Magnetic moments of Li6Mn5O12 (C2)

The starting structure is Materials Project mp-764759.

Method
VASP relaxed the atoms and the lattice in PBE+U, with PBE PAW potentials (Li_sv, O, Mn_pv), a 520 eV cutoff, Gaussian smearing of 0.05 eV, U = 3.9 eV on Mn d and 5×5×3 k-points along the computed cell's own vectors. r2SCAN was run once at that geometry, with no U, from the same starting spins. The spins are collinear and spin–orbit coupling is left out, so no moment has an orbital part. An atom's moment is the part within a sphere round it, so the atoms' moments needn't add up to the cell's. In a test, such moments on V to Ni lay typically 0.2 to 0.4 μB from measured ordered moments. In a test, a search of spin orders like the one below ended with antiparallel spins for three in four known antiferromagnets, and with parallel ones for seven in eight ferromagnets.

Computing times, on virtual CPUs of a shared Intel Xeon server
Method | k-points | Work | Runs | Total CPU time
PBE+U (VASP) | 5×5×3 | 1 cell of 23 atoms, relaxed | 4 | 79 min
r2SCAN (VASP) | 5×5×3 | 1 cell of 23 atoms, fixed geometry | 1 | 42 min
A total includes any relaxation, mostly from another method's geometry, and further runs for band edges, spin states, other properties or references, whose cells and meshes can differ.

The PBE+U formation energy is against the pure elements, each relaxed by the same method but with no U on Mn. It includes the fitted corrections of Wang et al. (2021) that the Materials Project uses: −0.687 eV for each O and −1.668 eV for each Mn. In a test on known compounds, such values lay typically 0.05 eV per atom from measured enthalpies, and over 0.18 in one case of ten. It doesn't show whether the crystal is stable against other compounds.

Structure
The crystal is monoclinic, C2 (No. 5), with a = 5.188 Å, b = 8.643 Å, c = 9.557 Å, β = 97.9°. These and the sites are of the conventional cell, and the computed one has 23 atoms.

Element | Site | Position | Spin moment in PBE+U (μB) | Spin moment in r2SCAN (μB)
Li | 2b | 0, 0.7415, 1/2 | 0.00 | 0.00
Li | 4c | 0.2705, 0.0870, 0.2684 | 0.00 | 0.00
Li | 4c | 0.2679, 0.4128, 0.2631 | 0.00 | 0.00
Li | 2b | 0, 0.0771, 1/2 | 0.00 | 0.00
O | 4c | 0.4294, 0.2610, 0.1257 | −0.10 | −0.02
O | 4c | 0.3374, 0.5759, 0.1191 | −0.06 | 0.01
O | 4c | 0.3750, 0.0719, 0.6179 | −0.02 | 0.04
O | 4c | 0.3359, 0.4032, 0.6204 | −0.08 | −0.01
O | 4c | 0.3380, 0.9400, 0.1115 | −0.07 | 0.01
O | 4c | 0.0966, 0.2532, 0.3667 | −0.05 | 0.02
Mn | 2a | 0, 0.9304, 0 | 3.26 | 3.03
Mn | 2a | 0, 0.5843, 0 | 3.37 | 3.17
Mn | 4c | 0.2329, 0.2477, 0.7460 | 3.77 | 3.58
Mn | 2b | 0, 0.4178, 1/2 | 3.30 | 3.09

Results
Property | Method and value
Net spin moment of the 23-atom cell | PBE+U gives 17.00 μB, r2SCAN gives 17.00 μB
Formation energy | PBE+U gives −2.113 eV/atom
Volume | PBE+U gives 9.23 Å³ per atom

In PBE+U the state given has parallel spins, and a gap at the computed k-points. Its spins started with sizes of 5 μB on Mn. The crystal was first relaxed from a start with parallel spins, and two other patterns of signs were then tried at that geometry. The first state is the one given. The nearest other had antiparallel spins that don't cancel, with a net moment of 5.00 μB for this cell, and lay 76 meV per atom of Mn above it. An order that wasn't tried may lie lower. The relaxation kept the symmetry of the atoms and their starting spins. Any distortions of under 0.02 Å were then averaged out.